Relaxed structures: PtNi5Al6

One point defect at a time was put into PtNi5Al6: Ni vacancy (site 2 of 3); Ni vacancy (site 3 of 3); C interstitial. The perfect cell has 36 atoms. Its lattice was held, and the atoms relaxed.

A neutral Ni vacancy (site 2 of 3) in PtNi5Al6 (Cmmm), 36-atom cell, relaxed in r2SCAN:
35
Lattice="-4.0985 0 5.8136 6.1478 -6.1543 0 6.1478 6.1543 0" pbc="T T T"
Ni 6.119 -6.116 0.004
Ni 8.197 0.022 0
Ni 2.049 1.985 0
Ni 10.276 2.01 0.002
Ni 4.129 4.128 0.026
Al 6.158 -4.04 1.437
Al 4.067 -2.104 1.411
Al 8.189 -2.112 1.409
Al 2.048 -0.065 1.358
Al 6.155 -0.005 1.396
Al 10.241 0.002 1.389
Al 4.091 2.105 1.425
Al 8.197 2.15 1.395
Al 6.196 4.05 1.389
Ni 4.089 -4.115 2.903
Ni 2.038 -2.048 2.946
Ni 6.148 -2.04 2.907
Pt 0 -0.011 2.907
Pt 4.091 0.008 2.908
Pt 8.204 0.008 2.905
Ni 2.059 2.039 2.911
Ni 6.148 2.064 2.907
Ni 4.11 4.106 2.868
Al 2.057 -4.049 4.389
Al -0.048 -2.104 4.425
Al 4.107 -2.112 4.404
Al 2.054 0.002 4.424
Al 6.14 -0.005 4.417
Al -0.01 2.115 4.377
Al 4.099 2.15 4.419
Al 2.08 4.051 4.403
Al -2.048 -0.065 4.456
Ni 2.019 -2.026 5.787
Ni 0.028 0.039 5.81
Ni 2.02 2.01 5.812

A neutral Ni vacancy (site 2 of 3) in PtNi5Al6 (Cmmm), 36-atom cell, relaxed in PBEsol:
35
Lattice="-4.0961 0 5.8085 6.1441 -6.1503 0 6.1441 6.1503 0" pbc="T T T"
Ni 6.115 -6.11 0.003
Ni 8.192 0.024 0
Ni 2.048 1.979 0
Ni 10.272 2.009 0.002
Ni 4.129 4.126 0.026
Al 6.154 -4.035 1.438
Al 4.062 -2.103 1.411
Al 8.184 -2.112 1.408
Al 2.047 -0.071 1.355
Al 6.151 -0.005 1.396
Al 10.235 0.002 1.388
Al 4.088 2.105 1.425
Al 8.192 2.153 1.393
Al 6.196 4.048 1.386
Ni 4.086 -4.121 2.902
Ni 2.035 -2.04 2.947
Ni 6.144 -2.031 2.904
Pt 0 -0.011 2.904
Pt 4.089 0.008 2.907
Pt 8.2 0.008 2.902
Ni 2.058 2.029 2.907
Ni 6.144 2.058 2.904
Ni 4.109 4.11 2.862
Al 2.056 -4.046 4.384
Al -0.052 -2.103 4.423
Al 4.105 -2.112 4.401
Al 2.053 0.002 4.42
Al 6.137 -0.005 4.413
Al -0.01 2.115 4.371
Al 4.096 2.153 4.416
Al 2.082 4.047 4.397
Al -2.047 -0.071 4.453
Ni 2.015 -2.024 5.783
Ni 0.029 0.04 5.806
Ni 2.017 2.009 5.806

A neutral Ni vacancy (site 2 of 3) in PtNi5Al6 (Cmmm), 36-atom cell, relaxed in r2SCAN+rVV10:
35
Lattice="-4.0893 0 5.8016 6.134 -6.1405 0 6.134 6.1405 0" pbc="T T T"
Ni 6.105 -6.101 0.003
Ni 8.179 0.022 0
Ni 2.045 1.979 0
Ni 10.253 2.005 0.002
Ni 4.119 4.119 0.026
Al 6.144 -4.03 1.434
Al 4.057 -2.099 1.408
Al 8.17 -2.107 1.406
Al 2.044 -0.068 1.354
Al 6.141 -0.005 1.393
Al 10.218 0.002 1.386
Al 4.082 2.101 1.422
Al 8.178 2.147 1.391
Al 6.184 4.041 1.385
Ni 4.08 -4.109 2.897
Ni 2.033 -2.041 2.941
Ni 6.134 -2.033 2.901
Pt 0 -0.01 2.901
Pt 4.082 0.008 2.903
Pt 8.186 0.008 2.899
Ni 2.054 2.032 2.904
Ni 6.134 2.058 2.901
Ni 4.101 4.099 2.86
Al 2.052 -4.04 4.38
Al -0.05 -2.099 4.417
Al 4.098 -2.107 4.396
Al -2.044 -0.068 4.448
Al 2.05 0.002 4.416
Al 6.127 -0.005 4.408
Al -0.01 2.111 4.368
Al 4.09 2.147 4.41
Al 2.077 4.041 4.394
Ni 2.015 -2.021 5.776
Ni 0.029 0.039 5.798
Ni 2.015 2.005 5.8

A neutral Ni vacancy (site 3 of 3) in PtNi5Al6 (Cmmm), 36-atom cell, relaxed in r2SCAN:
35
Lattice="-4.0985 0 5.8136 6.1478 -6.1543 0 6.1478 6.1543 0" pbc="T T T"
Ni 6.14 -2.036 0.045
Ni 10.246 -2.029 0
Ni 0.01 0 0.008
Ni 4.099 -0.021 0
Ni 6.161 2.029 0.007
Ni 10.246 2.049 0
Al 6.152 -4.054 1.421
Al 8.209 -2.108 1.431
Al 2.049 -0.042 1.414
Al 6.154 0.004 1.378
Al 10.24 -0.004 1.376
Al 4.092 2.115 1.414
Al 8.198 2.146 1.449
Al 6.178 4.053 1.446
Al 4.053 -2.105 1.455
Ni 4.117 -4.132 2.907
Ni 6.137 -2.043 2.87
Pt -0.021 0.02 2.916
Pt 4.119 0.02 2.898
Pt 8.197 0.011 2.907
Ni 2.049 2.031 2.907
Ni 6.129 2.023 2.907
Ni 4.109 4.111 2.944
Al 2.048 -4.008 4.364
Al 0.046 -2.105 4.359
Al 4.069 -2.102 4.368
Al -2.056 0.004 4.436
Al 2.05 -0.042 4.4
Al 6.154 -0.004 4.437
Al 0.006 2.115 4.4
Al 4.095 2.1 4.392
Al 2.037 4.047 4.382
Ni 4.088 0 5.806
Ni -2.063 2.029 5.806
Ni 4.106 4.118 5.769

A neutral Ni vacancy (site 3 of 3) in PtNi5Al6 (Cmmm), 36-atom cell, relaxed in PBEsol:
35
Lattice="-4.0961 0 5.8085 6.1441 -6.1503 0 6.1441 6.1503 0" pbc="T T T"
Ni 4.096 -4.1 0
Ni 6.134 -2.035 0.047
Ni 10.24 -2.028 0
Ni 0.011 0.002 0.008
Ni 4.096 -0.021 0
Ni 6.158 2.025 0.005
Al 6.148 -4.05 1.421
Al 8.204 -2.108 1.432
Al 2.048 -0.048 1.416
Al 6.151 0.005 1.375
Al 10.233 -0.003 1.374
Al 4.09 2.115 1.413
Al 6.177 4.049 1.446
Al 4.047 -2.104 1.458
Al 8.193 2.148 1.45
Ni 4.114 -4.135 2.905
Ni 6.131 -2.034 2.868
Pt -0.024 0.023 2.912
Pt 4.12 0.023 2.896
Pt 8.192 0.012 2.904
Ni 2.048 2.02 2.904
Ni 6.126 2.015 2.903
Ni 4.109 4.116 2.94
Al 2.047 -4.002 4.358
Al 0.049 -2.104 4.35
Al 4.063 -2.101 4.363
Al -2.055 0.005 4.433
Al 2.048 -0.048 4.393
Al 6.151 -0.003 4.435
Al 0.006 2.115 4.395
Al 4.092 2.101 4.387
Al 2.036 4.043 4.377
Ni 4.085 0.002 5.8
Ni -2.062 2.025 5.804
Ni 4.107 4.115 5.761

A neutral Ni vacancy (site 3 of 3) in PtNi5Al6 (Cmmm), 36-atom cell, relaxed in r2SCAN+rVV10:
35
Lattice="-4.0893 0 5.8016 6.134 -6.1405 0 6.134 6.1405 0" pbc="T T T"
Ni 6.125 -2.032 0.046
Ni 10.223 -2.025 0
Ni 0.01 0.001 0.007
Ni 4.089 -0.02 0
Ni 6.147 2.023 0.006
Ni 10.223 2.045 0
Al 6.138 -4.045 1.418
Al 8.19 -2.104 1.428
Al 2.044 -0.044 1.412
Al 6.14 0.005 1.374
Al 10.217 -0.004 1.373
Al 4.083 2.11 1.411
Al 8.18 2.143 1.448
Al 6.165 4.043 1.443
Al 4.042 -2.101 1.453
Ni 4.108 -4.124 2.901
Ni 6.123 -2.036 2.865
Pt -0.022 0.02 2.909
Pt 4.111 0.02 2.892
Pt 8.179 0.011 2.901
Ni 2.045 2.024 2.901
Ni 6.115 2.016 2.9
Ni 4.1 4.104 2.937
Al 0.047 -2.101 4.348
Al 2.044 -3.997 4.354
Al 4.058 -2.097 4.359
Al -2.051 0.005 4.427
Al 2.045 -0.044 4.39
Al 6.14 -0.004 4.429
Al 0.006 2.11 4.391
Al 4.086 2.096 4.383
Al 2.033 4.037 4.373
Ni 4.079 0.001 5.795
Ni -2.058 2.023 5.795
Ni 4.098 4.109 5.755

A neutral C interstitial in PtNi5Al6 (Cmmm), 36-atom cell, relaxed in r2SCAN:
{"group": "P-1", "cell": {"a": 7.113, "b": 8.699, "c": 8.699, "alpha": 90.06, "beta": 114.03, "gamma": 114.03}, "sites": [["Al", "2i", 0.2275, 0.7476, 0.7404], ["Al", "2i", 0.2339, 0.0717, 0.0808], ["Al", "2i", 0.2379, 0.0763, 0.7381], ["Al", "2i", 0.2394, 0.7474, 0.0876], ["Al", "2i", 0.2426, 0.4122, 0.7514], ["Al", "2i", 0.2433, 0.7528, 0.4094], ["Al", "2i", 0.2439, 0.0761, 0.4194], ["Al", "2i", 0.2453, 0.4212, 0.0777], ["Al", "2i", 0.2464, 0.4154, 0.4159], ["C", "1e", 0.5, 0.5, 0], ["Ni", "1g", 0, 0.5, 0.5], ["Ni", "2i", 0.0003, 0.1635, 0.8329], ["Ni", "2i", 0.0105, 0.1735, 0.5059], ["Ni", "2i", 0.0117, 0.1718, 0.1679], ["Ni", "2i", 0.0141, 0.5004, 0.1713], ["Ni", "2i", 0.4973, 0.9982, 0.6622], ["Ni", "2i", 0.4978, 0.3282, 0.664], ["Ni", "2i", 0.4983, 0.2936, 0.0009], ["Pt", "1d", 0.5, 0, 0], ["Pt", "2i", 0.4982, 0.6705, 0.6666]]}

A neutral C interstitial in PtNi5Al6 (Cmmm), 36-atom cell, relaxed in PBEsol:
{"group": "P-1", "cell": {"a": 7.108, "b": 8.693, "c": 8.693, "alpha": 90.06, "beta": 114.04, "gamma": 114.04}, "sites": [["Al", "2i", 0.2274, 0.7476, 0.7403], ["Al", "2i", 0.2337, 0.0715, 0.0808], ["Al", "2i", 0.2383, 0.0766, 0.7382], ["Al", "2i", 0.2399, 0.7474, 0.0879], ["Al", "2i", 0.2426, 0.4121, 0.7511], ["Al", "2i", 0.2436, 0.7529, 0.4095], ["Al", "2i", 0.2439, 0.076, 0.4194], ["Al", "2i", 0.2451, 0.4213, 0.0779], ["Al", "2i", 0.2464, 0.4155, 0.416], ["C", "1e", 0.5, 0.5, 0], ["Ni", "1g", 0, 0.5, 0.5], ["Ni", "2i", 0.0007, 0.1639, 0.8329], ["Ni", "2i", 0.0107, 0.1736, 0.5059], ["Ni", "2i", 0.012, 0.172, 0.1682], ["Ni", "2i", 0.0139, 0.5005, 0.1714], ["Ni", "2i", 0.4973, 0.9976, 0.6623], ["Ni", "2i", 0.4978, 0.3288, 0.6633], ["Ni", "2i", 0.4982, 0.2934, 0.0016], ["Pt", "1d", 0.5, 0, 0], ["Pt", "2i", 0.4985, 0.6706, 0.6669]]}

A neutral C interstitial in PtNi5Al6 (Cmmm), 36-atom cell, relaxed in r2SCAN+rVV10:
{"group": "P-1", "cell": {"a": 7.098, "b": 8.679, "c": 8.679, "alpha": 90.06, "beta": 114.03, "gamma": 114.03}, "sites": [["Al", "2i", 0.2274, 0.7476, 0.7404], ["Al", "2i", 0.2338, 0.0717, 0.0808], ["Al", "2i", 0.238, 0.0765, 0.7382], ["Al", "2i", 0.2393, 0.7473, 0.0877], ["Al", "2i", 0.2424, 0.412, 0.7512], ["Al", "2i", 0.2434, 0.7528, 0.4095], ["Al", "2i", 0.244, 0.0762, 0.4194], ["Al", "2i", 0.245, 0.4211, 0.0777], ["Al", "2i", 0.2464, 0.4154, 0.4159], ["C", "1e", 0.5, 0.5, 0], ["Ni", "1g", 0, 0.5, 0.5], ["Ni", "2i", 0.0004, 0.1635, 0.8329], ["Ni", "2i", 0.0104, 0.1733, 0.5058], ["Ni", "2i", 0.0115, 0.1716, 0.168], ["Ni", "2i", 0.0137, 0.5003, 0.1713], ["Ni", "2i", 0.4974, 0.9981, 0.6625], ["Ni", "2i", 0.4979, 0.3284, 0.6639], ["Ni", "2i", 0.4985, 0.2936, 0.0011], ["Pt", "1d", 0.5, 0, 0], ["Pt", "2i", 0.4983, 0.6705, 0.6668]]}
